Computed properties of HfCuCd (P-62m)

HfCuCd was built from HfCuZn (P-62m) by replacing Zn by Cd.

Method
VASP relaxed the cell in r2SCAN, with PBE PAW potentials (Cu, Cd, Hf_pv), a 500 eV cutoff, Gaussian smearing of 0.1 eV. That geometry also served for v2-sregTM (VASP). A copy was also relaxed with PBEsol (VASP) and the machine-learned potential SevenNet-0.

Computing times, on virtual CPUs of a shared AMD EPYC server
Method | k-points | One run
r2SCAN (VASP) | 5×5×8 | 5.7 min on 4 CPUs
PBEsol (VASP) | 5×5×8 | 3.6 min on 1 CPU
v2-sregTM (VASP) | 5×5×8 | 6.5 min on 2 CPUs
SevenNet-0 | n/a | under 1 s on 1 CPU
One run is the wall time to compute the 9-atom cell from scratch, at fixed geometry with those k-points, plus any analysis of its bands, orbitals and charges, which differs between methods.

A machine-learned potential finds that this structure, once disturbed, distorts and gains at least 8 meV per atom. v2-sregTM is a simplified and regularised form of Tao and Mo's meta-GGA. The density of states is a broadened average over interpolated bands, and can be 20% or more from the value at the Fermi level itself.

Properties
Property | r2SCAN | PBEsol | SevenNet-0 | v2-sregTM
Formation energy (eV/atom) | −0.066 | −0.079 | −0.075 | n/a
Volume per atom (Å³) | 17.57 | 17.22 | 18.02 | n/a
Bulk modulus (GPa) | n/a | n/a | 116 | n/a
Density of states at E_F (states/eV per atom) | 0.62 | 0.74 | n/a | 0.70

It has no band gap in r2SCAN.

Stability
At 0 K, SevenNet-0 finds no imaginary vibration in a supercell of 18 atoms.

Structure
data_HfCuCd
_symmetry_space_group_name_H-M 'P-62m'
_symmetry_Int_Tables_number 189
_cell_length_a 7.184
_cell_length_b 7.184
_cell_length_c 3.538
_cell_angle_alpha 90
_cell_angle_beta 90
_cell_angle_gamma 120
loop_
_atom_site_label
_atom_site_fract_x
_atom_site_fract_y
_atom_site_fract_z
Cu1 0 0 0
Cu2 0.3333 0.6667 0.5
Cd1 0 0.2632 0.5
Hf1 0 0.5927 0